Monoclinic Ga4TeSe3 from first principles

The starting structure is that of GaSe (P6_3/mmc), with 1/4 of the Se replaced by Te in one ordered arrangement.

Method
Structure relaxed by r2SCAN+D3(BJ) in the program VASP. Also run on that structure: the hybrid HSE06@PBE (GPAW). Relaxed separately: PBE+D3(BJ) (VASP).

Computing times, on virtual CPUs of a shared server
Method | k-points | One run
r2SCAN+D3(BJ) (VASP) | 4×6×2 | not given
r2SCAN+D3(BJ) (GPAW) | 4×6×2 | 3.4 min on 8 CPUs
PBE+D3(BJ) (VASP) | 4×6×2 | not given
GLLB-SC (GPAW) | 4×6×2 | 3.3 min on 2 CPUs
HSE06@PBE (GPAW) | 2×4×1 | 72 s on 4 CPUs
One run is the wall time to compute the 16-atom cell from scratch, at fixed geometry with those k-points, plus any analysis of its bands, orbitals and charges, which differs between methods.

Spin-orbit coupling is left out of the properties listed below, though the crystal holds Te.

Structure
The crystal is monoclinic (P2/m). Its primitive cell in extended XYZ format, in Å:
16
Lattice="6.6244 0 0.0533 0 3.8449 0 0.1319 0 16.3568" pbc="T T T"
Ga 1.068 1.922 2.761
Ga 5.678 1.922 11.217
Ga 5.689 1.922 13.649
Ga 1.079 1.922 5.193
Ga 4.373 0 2.786
Ga 2.434 0 11.198
Ga 2.383 0 13.624
Ga 4.323 0 5.212
Se 5.489 1.922 1.681
Se 1.267 1.922 14.729
Se 4.613 0 10.092
Se 2.173 0 1.645
Se 2.143 0 6.318
Se 4.584 0 14.766
Te 1.317 1.922 9.818
Te 5.439 1.922 6.592

Properties
Band gap (eV): r2SCAN+D3(BJ) gives 1.08, HSE06@PBE gives 1.38, PBE+D3(BJ) gives 0.55
Formation energy (eV/atom): r2SCAN+D3(BJ) gives −0.597, PBE+D3(BJ) gives −0.479
Volume per atom (Å³): r2SCAN+D3(BJ) gives 26.04, PBE+D3(BJ) gives 25.92
Harmonic-mean hole mass (m_e): r2SCAN+D3(BJ) gives 0.29, PBE+D3(BJ) gives 0.18

In r2SCAN+D3(BJ) the gap is direct; the valence edge is mainly Se p and Ga p.

Stability
At 0 K, the machine-learned potential PET-OMAD-S+D3(BJ) finds no imaginary vibration in a supercell of 64 atoms.